Relaxed structures: CeS

The outermost plane of Ce on both faces of a (110) film of CeS was replaced by Mn, Y or Gd. The film has 10 atoms in its cell. They relaxed, at the in-plane lattice that an earlier step gave it.

A (110) film of CeS, about 10 Å thick, relaxed in PBE:
10
Lattice="4.0217 0 0 0 5.6875 0 0 0 21.0433" pbc="T T F"
S 2.011 0 6.442
Ce 2.011 2.844 6.668
Ce 0 0 8.473
S 0 2.844 8.525
S 2.011 0 10.522
Ce 2.011 2.844 10.522
S 0 2.844 12.518
Ce 0 0 12.57
Ce 2.011 2.844 14.375
S 2.011 0 14.602

A (110) film of CeS, about 10 Å thick, with Mn for the outermost Ce, spin-polarized, relaxed in PBE (doubtful):
10
Lattice="4.0217 0 0 0 5.6875 0 0 0 21.1599" pbc="T T F"
S 2.011 0 6.643
Mn 2.011 2.844 7.392
Ce 0 0 8.427
S 0 2.844 8.517
S 2.011 0 10.58
Ce 2.011 2.844 10.58
S 0 2.844 12.642
Ce 0 0 12.733
Mn 2.011 2.844 13.768
S 2.011 0 14.517
